Relaxed structures: In4Se3S

One point defect at a time was put into In4Se3S: Se-on-S antisite; In vacancy (site 1 of 4). The perfect cell has 32 atoms. Its lattice was held, and the atoms relaxed.

A neutral Se-on-S antisite in In4Se3S (P3m1), 32-atom cell, relaxed in PBE+D3(BJ) (VASP):
{"group": "P3m1", "cell": {"a": 7.989, "c": 16.62}, "sites": [["In", "1a", 0, 0, 0.6677], ["In", "1a", 0, 0, 0.8355], ["In", "1b", "1/3", "2/3", 0.1614], ["In", "1b", "1/3", "2/3", 0.3298], ["In", "3d", 0.0004, 0.5002, 0.6676], ["In", "3d", 0.0008, 0.5004, 0.8354], ["In", "3d", 0.3345, 0.1672, 0.3306], ["In", "3d", 0.3375, 0.1687, 0.1627], ["S", "3d", 0.5002, 0.0004, 0.0944], ["Se", "1a", 0, 0, 0.0857], ["Se", "1a", 0, 0, 0.4085], ["Se", "1b", "1/3", "2/3", 0.5886], ["Se", "1b", "1/3", "2/3", 0.9146], ["Se", "3d", 0.0009, 0.5004, 0.4093], ["Se", "3d", 0.3334, 0.1667, 0.5889], ["Se", "3d", 0.3339, 0.167, 0.9137]]}

A neutral In vacancy (site 1 of 4) in In4Se3S (P3m1), 32-atom cell, relaxed in PBE+D3(BJ) (VASP):
{"group": "P3m1", "cell": {"a": 7.989, "c": 16.62}, "sites": [["In", "1a", 0, 0, 0.6667], ["In", "1a", 0, 0, 0.836], ["In", "1b", "1/3", "2/3", 0.2333], ["In", "3d", 0.0017, 0.5009, 0.6665], ["In", "3d", 0.0023, 0.5012, 0.8354], ["In", "3d", 0.325, 0.1625, 0.3275], ["In", "3d", 0.3267, 0.1634, 0.1588], ["S", "1a", 0, 0, 0.0863], ["S", "3d", 0.0354, 0.5177, 0.1185], ["Se", "1a", 0, 0, 0.412], ["Se", "1b", "1/3", "2/3", 0.5857], ["Se", "1b", "1/3", "2/3", 0.9162], ["Se", "3d", 0.0497, 0.5249, 0.3698], ["Se", "3d", 0.334, 0.167, 0.5875], ["Se", "3d", 0.3348, 0.1674, 0.9143]]}
